Crystal record: BeNi3Al2 (Cmmm)

The starting structure is that of NiAl (Pm-3m), with 1/3 of the Al replaced by Be in one ordered arrangement.

The geometry is from PBE (VASP, 450 eV cutoff) under symmetry constraints. Values from the machine-learned potential MACE-MPA-0 follow a separate relaxation.

Computing times, on virtual CPUs of a shared server
Method | k-points | One run
PBE (VASP) | 11×11×14 | 4.5 min on 1 CPU
MACE-MPA-0 | n/a | under 1 s on 1 CPU
One run is the wall time to compute the 6-atom cell from scratch, at fixed geometry with those k-points, plus any analysis of its bands, orbitals and charges, which differs between methods.

The density of states is a broadened average over interpolated bands, and can be 20% or more from the value at the Fermi level itself. The properties listed below are for a state with no moment on Ni. The k-mesh alone can make changes of about 3% in the density of states, so its trend here is hardly resolved.

The crystal is orthorhombic (Cmmm). Its primitive cell in extended XYZ format, in Å:
6
Lattice="2.0083 -6.0057 0 2.0083 6.0057 0 0 0 2.7709" pbc="T T T"
Be 2.008 0 1.385
Al 2.008 -3.975 1.385
Al 2.008 3.975 1.385
Ni 0 0 0
Ni 2.008 1.815 0
Ni 2.008 -1.815 0

Method | Formation energy (eV/atom) | Volume per atom (Å³) | Bulk modulus (GPa) | Density of states at E_F (states/eV per atom)
PBE | −0.555 | 11.14 | n/a | 0.49
MACE-MPA-0 | −0.559 | 11.08 | 173 | n/a

It has no band gap in PBE, and the states at the Fermi level are mainly Ni d.

At 0 K, MACE-MPA-0 finds no imaginary vibration in a supercell of 12 atoms.